Relaxed structures: Co3PtGeSi3

One point defect at a time was put into Co3PtGeSi3: Si-on-Co antisite; Co-on-Pt antisite. The perfect cell has 32 atoms. Its lattice was held, and the atoms relaxed.

A neutral Co-on-Pt antisite in Co3PtGeSi3 (R3), 32-atom cell, relaxed in PBE:
{"group": "R3", "cell": {"a": 12.927, "c": 8.094}, "sites": [["Co", "3a", 0, 0, 0.8523], ["Co", "9b", 0.0089, 0.6306, 0.3863], ["Co", "9b", 0.0103, 0.1286, 0.3851], ["Co", "9b", 0.0364, 0.2119, 0.7225], ["Co", "9b", 0.1784, 0.465, 0.7153], ["Ge", "3a", 0, 0, 0.1576], ["Ge", "9b", 0.0036, 0.5027, 0.1704], ["Pt", "9b", 0.1662, 0.3343, 0.1885], ["Si", "9b", 0.0466, 0.8541, 0.9366], ["Si", "9b", 0.0543, 0.3496, 0.937], ["Si", "9b", 0.1264, 0.1082, 0.6157], ["Si", "9b", 0.1501, 0.7036, 0.9392]]}
